Trigonal TaCo2P2 from first principles

This crystal was derived from ZrCo2P2 (P-3m1) by replacing Zr by Ta.

Method
The DFT code relaxed the cell in r2SCAN, with the DFT code's soft PAW datasets, plane waves to 500 eV, Gaussian smearing of 0.1 eV. A copy was also relaxed with the hybrid HSE06.

Computing times, on virtual CPUs of a shared AMD EPYC server
Method | k-points | One run
r2SCAN | 12×12×6 | 36 s on 1 CPU
r2SCAN+rVV10 | 12×12×6 | 23 s on 1 CPU
HSE06 | 10×10×5 | 31 s on 4 CPUs
PBEsol+DMFT (w2dynamics) | 16×16×10 | not given
One run is the wall time to compute the 5-atom cell from scratch, at fixed geometry with those k-points, plus any analysis of its bands, orbitals and charges, which differs between methods. DMFT's k-points and times are for primitive cells, which can have fewer atoms, and one run covers its bands and all the iterations of its loop.

The properties listed below are for a state with no moment on Co. The formation energy's elemental references include orthorhombic P. The plasma energy is the unscreened one, from the bands' slopes on the Fermi surface, which was sampled on a fine grid of its own, and not on the k-mesh. It is not the plasmon's energy, which is shifted by transitions between bands. Among metals that have been measured, Drude fits to optical data mostly come within 10% of such values for simple and noble metals. They are up to about 40% lower for transition metals and their compounds, and lower still for strongly correlated ones. The mean over directions is a root mean square. Spin-orbit coupling can matter with Ta: in tests on metals with 5d elements, it lowered the plasma energy by 5% typically and 17% at most. The resistivity is only the part that phonons cause in a perfect, ordered crystal, by the Boltzmann equation with harmonic phonons and no thermal expansion. In tests, half of 74 compounds measured 1.1 to 2 times r2SCAN's value, or 1.2 to 2.1 times PBEsol's, in part from their defects. A quarter measured more, carbides often several times as much, and a few about a third less than was computed. Spin-orbit coupling is left out, and can matter with Ta: in tests with Ta, W, Re, Ir and Pt, leaving it out put the resistivity 4 to 36% low. The mean over directions is the inverse of the mean conductivity, and is near a polycrystal's value. HSE06 tends to make a metal's bands too wide and its moments too large, so a GGA is often nearer to measurement.

Properties
Property | r2SCAN | HSE06
Formation energy (eV/atom) | −0.651 | −0.526
Volume per atom (Å³) | 12.96 | 12.73
Resistivity from phonons at 300 K (mean over directions), in μΩ cm | 20.7 | n/a
Drude plasma energy (mean over directions), in eV | 4.28 | n/a

It has no band gap in r2SCAN, and the states at the Fermi level are mainly Co d and Ta d. It has none in HSE06 either. Dynamical mean-field theory (PBEsol+DMFT in w2dynamics; U = 7.3 eV and J = 0.88 eV on Co d; a static U of 2 eV on P p) describes the paramagnet at 600 K. Such results depend on U and J, and some true Mott insulators stay metals. The paramagnet is a Fermi liquid. It has a mass enhancement of 1.2 and no large unscreened d moment.

Stability
At 0 K, r2SCAN finds no imaginary vibration in a supercell of 160 atoms.

Structure
The crystal is trigonal, P-3m1 (No. 164), with a = 3.586 Å, c = 5.818 Å. Its sites are P 2d (2/3, 1/3, 0.264); Co 2d (1/3, 2/3, 0.359); Ta 1a (0, 0, 0).